Relaxed structures: W2S2SeTe

One point defect at a time was put into W2S2SeTe: S vacancy (site 1 of 4); S vacancy (site 2 of 4); S vacancy (site 3 of 4). The perfect cell has 36 atoms. Its lattice was held, and the atoms relaxed.

W2S2SeTe (P3m1), relaxed in r2SCAN+rVV10:
{"group": "P3m1", "cell": {"a": 3.284, "c": 26.252}, "sites": [["S", "1a", 0, 0, 0.1782], ["S", "1a", 0, 0, 0.2944], ["S", "1c", "2/3", "1/3", 0.0599], ["S", "1c", "2/3", "1/3", 0.9436], ["Se", "1c", "2/3", "1/3", 0.4152], ["Se", "1c", "2/3", "1/3", 0.5426], ["Te", "1a", 0, 0, 0.6721], ["Te", "1a", 0, 0, 0.8174], ["W", "1a", 0, 0, 0.0018], ["W", "1a", 0, 0, 0.4789], ["W", "1c", "2/3", "1/3", 0.2363], ["W", "1c", "2/3", "1/3", 0.7448]]}

W2S2SeTe (P3m1), relaxed in rVV10:
{"group": "P3m1", "cell": {"a": 3.334, "c": 26.289}, "sites": [["S", "1a", 0, 0, 0.7053], ["S", "1a", 0, 0, 0.8228], ["S", "1c", "2/3", "1/3", 0.0565], ["S", "1c", "2/3", "1/3", 0.9389], ["Se", "1c", "2/3", "1/3", 0.4569], ["Se", "1c", "2/3", "1/3", 0.5865], ["Te", "1a", 0, 0, 0.181], ["Te", "1a", 0, 0, 0.3287], ["W", "1a", 0, 0, 0.5217], ["W", "1a", 0, 0, 0.9976], ["W", "1c", "2/3", "1/3", 0.2549], ["W", "1c", "2/3", "1/3", 0.7641]]}

A neutral S vacancy (site 1 of 4) in W2S2SeTe (P3m1), 36-atom cell, relaxed in r2SCAN+rVV10:
{"group": "P31m", "cell": {"a": 5.688, "c": 26.252}, "sites": [["S", "1a", 0, 0, 0.7085], ["S", "2b", "1/3", "2/3", 0.7058], ["S", "2b", "1/3", "2/3", 0.8222], ["S", "3c", 0, 0.333, 0.9394], ["S", "3c", 0, 0.3334, 0.0557], ["Se", "3c", 0, 0.3331, 0.585], ["Se", "3c", 0, 0.3334, 0.4576], ["Te", "1a", 0, 0, 0.1823], ["Te", "1a", 0, 0, 0.3277], ["Te", "2b", "1/3", "2/3", 0.1823], ["Te", "2b", "1/3", "2/3", 0.3277], ["W", "1a", 0, 0, 0.5213], ["W", "1a", 0, 0, 0.9975], ["W", "2b", "1/3", "2/3", 0.5213], ["W", "2b", "1/3", "2/3", 0.9975], ["W", "3c", 0, 0.3333, 0.255], ["W", "3c", 0, 0.3345, 0.7643]]}

A neutral S vacancy (site 1 of 4) in W2S2SeTe (P3m1), 36-atom cell, relaxed in rVV10:
{"group": "P31m", "cell": {"a": 5.775, "c": 26.289}, "sites": [["S", "1a", 0, 0, 0.7085], ["S", "2b", "1/3", "2/3", 0.7055], ["S", "2b", "1/3", "2/3", 0.8234], ["S", "3c", 0, 0.333, 0.9379], ["S", "3c", 0, 0.3334, 0.0556], ["Se", "3c", 0, 0.333, 0.5869], ["Se", "3c", 0, 0.3335, 0.4573], ["Te", "1a", 0, 0, 0.1806], ["Te", "1a", 0, 0, 0.3285], ["Te", "2b", "1/3", "2/3", 0.1806], ["Te", "2b", "1/3", "2/3", 0.3285], ["W", "1a", 0, 0, 0.522], ["W", "1a", 0, 0, 0.9968], ["W", "2b", "1/3", "2/3", 0.5221], ["W", "2b", "1/3", "2/3", 0.9967], ["W", "3c", 0, 0.3333, 0.2546], ["W", "3c", 0, 0.3351, 0.7649]]}

A neutral S vacancy (site 2 of 4) in W2S2SeTe (P3m1), 36-atom cell, relaxed in r2SCAN+rVV10:
{"group": "P31m", "cell": {"a": 5.688, "c": 26.252}, "sites": [["S", "1a", 0, 0, 0.8188], ["S", "2b", "1/3", "2/3", 0.7052], ["S", "2b", "1/3", "2/3", 0.8216], ["S", "3c", 0, 0.3331, 0.9398], ["S", "3c", 0, 0.3334, 0.0561], ["Se", "3c", 0, 0.3329, 0.5855], ["Se", "3c", 0, 0.3335, 0.4581], ["Te", "1a", 0, 0, 0.1829], ["Te", "1a", 0, 0, 0.3282], ["Te", "2b", "1/3", "2/3", 0.1829], ["Te", "2b", "1/3", "2/3", 0.3282], ["W", "1a", 0, 0, 0.5218], ["W", "1a", 0, 0, 0.998], ["W", "2b", "1/3", "2/3", 0.5219], ["W", "2b", "1/3", "2/3", 0.9979], ["W", "3c", 0, 0.3333, 0.2555], ["W", "3c", 0, 0.3345, 0.763]]}

A neutral S vacancy (site 2 of 4) in W2S2SeTe (P3m1), 36-atom cell, relaxed in rVV10:
{"group": "P31m", "cell": {"a": 5.775, "c": 26.289}, "sites": [["S", "1a", 0, 0, 0.8196], ["S", "2b", "1/3", "2/3", 0.7046], ["S", "2b", "1/3", "2/3", 0.8225], ["S", "3c", 0, 0.333, 0.9384], ["S", "3c", 0, 0.3334, 0.0561], ["Se", "3c", 0, 0.3328, 0.5875], ["Se", "3c", 0, 0.3335, 0.4578], ["Te", "1a", 0, 0, 0.1813], ["Te", "1a", 0, 0, 0.3292], ["Te", "2b", "1/3", "2/3", 0.1813], ["Te", "2b", "1/3", "2/3", 0.3291], ["W", "1a", 0, 0, 0.5226], ["W", "1a", 0, 0, 0.9973], ["W", "2b", "1/3", "2/3", 0.5227], ["W", "2b", "1/3", "2/3", 0.9972], ["W", "3c", 0, 0.3333, 0.2552], ["W", "3c", 0, 0.3349, 0.7632]]}

A neutral S vacancy (site 3 of 4) in W2S2SeTe (P3m1), 36-atom cell, spin-polarized, relaxed in r2SCAN+rVV10:
{"group": "P31m", "cell": {"a": 5.688, "c": 26.252}, "sites": [["S", "1a", 0, 0, 0.0534], ["S", "2b", "1/3", "2/3", 0.0563], ["S", "2b", "1/3", "2/3", 0.9398], ["S", "3c", 0, 0.6666, 0.7063], ["S", "3c", 0, 0.667, 0.8226], ["Se", "1a", 0, 0, 0.4577], ["Se", "1a", 0, 0, 0.5851], ["Se", "2b", "1/3", "2/3", 0.4577], ["Se", "2b", "1/3", "2/3", 0.5851], ["Te", "3c", 0, 0.6666, 0.3276], ["Te", "3c", 0, 0.6669, 0.1822], ["W", "1a", 0, 0, 0.255], ["W", "1a", 0, 0, 0.7644], ["W", "2b", "1/3", "2/3", 0.2549], ["W", "2b", "1/3", "2/3", 0.7645], ["W", "3c", 0, 0.6651, 0.9977], ["W", "3c", 0, "2/3", 0.5214]]}

A neutral S vacancy (site 3 of 4) in W2S2SeTe (P3m1), 36-atom cell, spin-polarized, relaxed in rVV10:
{"group": "P31m", "cell": {"a": 5.775, "c": 26.289}, "sites": [["S", "1a", 0, 0, 0.0531], ["S", "2b", "1/3", "2/3", 0.0562], ["S", "2b", "1/3", "2/3", 0.9383], ["S", "3c", 0, 0.6666, 0.7061], ["S", "3c", 0, 0.667, 0.8238], ["Se", "1a", 0, 0, 0.4572], ["Se", "1a", 0, 0, 0.5869], ["Se", "2b", "1/3", "2/3", 0.4572], ["Se", "2b", "1/3", "2/3", 0.5869], ["Te", "3c", 0, 0.6666, 0.3284], ["Te", "3c", 0, 0.667, 0.1804], ["W", "1a", 0, 0, 0.2545], ["W", "1a", 0, 0, 0.7649], ["W", "2b", "1/3", "2/3", 0.2544], ["W", "2b", "1/3", "2/3", 0.765], ["W", "3c", 0, 0.6644, 0.9969], ["W", "3c", 0, "2/3", 0.5221]]}
